Relaxed structures: VBr2

Sheets with different numbers of (0001) layers were taken from layered VBr2, stacked as in the bulk. Each sheet stands free in vacuum, and its atoms and in-plane lattice relaxed.

VBr2 (P-3m1), spin-polarized, not the ground state, relaxed in HSE06+D3 (VASP):
{"group": "P-3m1", "cell": {"a": 3.822, "c": 6.302}, "sites": [["Br", "2d", "1/3", "2/3", 0.7686], ["V", "1a", 0, 0, 0]]}

VBr2 (P-3m1), spin-polarized, not the ground state, relaxed in LDA (CP2K):
{"group": "P-3m1", "cell": {"a": 3.723, "c": 5.866}, "sites": [["Br", "2d", "1/3", "2/3", 0.7583], ["V", "1a", 0, 0, 0]]}

A sheet of VBr2 (P-3m1), 1 layer, spin-polarized, not the ground state, relaxed in HSE06+D3 (VASP):
3
Lattice="3.8198 0 0 -1.9099 3.3081 0 0 0 15.9302" pbc="T T F"
Br 1.91 1.103 6.498
V 0 0 7.965
Br 0 2.205 9.432

A sheet of VBr2 (P-3m1), 1 layer, spin-polarized, not the ground state, relaxed in rVV10 (our DFT code):
3
Lattice="3.8374 0 0 -1.9187 3.3233 0 0 0 15.9302" pbc="T T F"
Br 1.919 1.108 6.489
V 0 0 7.965
Br 0 2.216 9.441

A sheet of VBr2 (P-3m1), 1 layer, spin-polarized, not the ground state, relaxed in r2SCAN+D3(BJ) (our DFT code):
3
Lattice="3.7984 0 0 -1.8992 3.2895 0 0 0 15.9302" pbc="T T F"
Br 1.899 1.097 6.494
V 0 0 7.965
Br 0 2.193 9.436

A sheet of VBr2 (P-3m1), 1 layer, spin-polarized, not the ground state, relaxed in LDA (CP2K):
3
Lattice="3.7118 0 0 -1.8559 3.2145 0 0 0 15.9302" pbc="T T F"
Br 1.856 1.072 6.538
V 0 0 7.965
Br 0 2.143 9.392

A sheet of VBr2 (P-3m1), 2 layers, spin-polarized, not the ground state, relaxed in HSE06+D3 (VASP):
6
Lattice="3.8202 0 0 -1.9101 3.3083 0 0 0 21.9576" pbc="T T F"
Br 1.91 1.103 6.345
V 0 0 7.812
Br 0 2.206 9.272
Br 1.91 1.103 12.686
V 0 0 14.146
Br 0 2.206 15.612

A sheet of VBr2 (P-3m1), 2 layers, spin-polarized, not the ground state, relaxed in rVV10 (our DFT code):
6
Lattice="3.8418 0 0 -1.9209 3.3271 0 0 0 21.9576" pbc="T T F"
Br 1.921 1.109 6.474
V 0 0 7.949
Br 0 2.218 9.417
Br 1.921 1.109 12.541
V 0 0 14.009
Br 0 2.218 15.484

A sheet of VBr2 (P-3m1), 2 layers, spin-polarized, not the ground state, relaxed in r2SCAN+D3(BJ) (our DFT code):
6
Lattice="3.7983 0 0 -1.8992 3.2894 0 0 0 21.9576" pbc="T T F"
Br 1.899 1.096 6.43
V 0 0 7.901
Br 0 2.193 9.366
Br 1.899 1.096 12.591
V 0 0 14.056
Br 0 2.193 15.527

A sheet of VBr2 (P-3m1), 2 layers, spin-polarized, not the ground state, relaxed in LDA (CP2K):
6
Lattice="3.7173 0 0 -1.8587 3.2193 0 0 0 21.9576" pbc="T T F"
Br 1.859 1.073 6.619
V 0 0 8.044
Br 0 2.146 9.464
Br 1.859 1.073 12.494
V 0 0 13.913
Br 0 2.146 15.339

A sheet of VBr2 (P-3m1), 4 layers, spin-polarized, not the ground state, relaxed in HSE06+D3 (VASP):
12
Lattice="3.8195 0 0 -1.9098 3.3078 0 0 0 34.0123" pbc="T T F"
Br 1.91 1.103 6.067
V 0 0 7.534
Br 0 2.205 8.994
Br 1.91 1.103 12.404
V 0 0 13.864
Br 0 2.205 15.323
Br 1.91 1.103 18.689
V 0 0 20.148
Br 0 2.205 21.608
Br 1.91 1.103 25.018
V 0 0 26.479
Br 0 2.205 27.946

A sheet of VBr2 (P-3m1), 4 layers, spin-polarized, not the ground state, relaxed in rVV10 (our DFT code):
12
Lattice="3.8462 0 0 -1.9231 3.3309 0 0 0 34.0123" pbc="T T F"
Br 1.923 1.11 6.495
V 0 0 7.968
Br 0 2.221 9.433
Br 1.923 1.11 12.532
V 0 0 13.998
Br 0 2.221 15.463
Br 1.923 1.11 18.55
V 0 0 20.015
Br 0 2.221 21.48
Br 1.923 1.11 24.579
V 0 0 26.044
Br 0 2.221 27.517

A sheet of VBr2 (P-3m1), 4 layers, spin-polarized, not the ground state, relaxed in r2SCAN+D3(BJ) (our DFT code):
12
Lattice="3.7987 0 0 -1.8993 3.2898 0 0 0 34.0123" pbc="T T F"
Br 1.899 1.097 6.32
V 0 0 7.79
Br 0 2.193 9.255
Br 1.899 1.097 12.474
V 0 0 13.937
Br 0 2.193 15.401
Br 1.899 1.097 18.612
V 0 0 20.075
Br 0 2.193 21.539
Br 1.899 1.097 24.758
V 0 0 26.222
Br 0 2.193 27.693
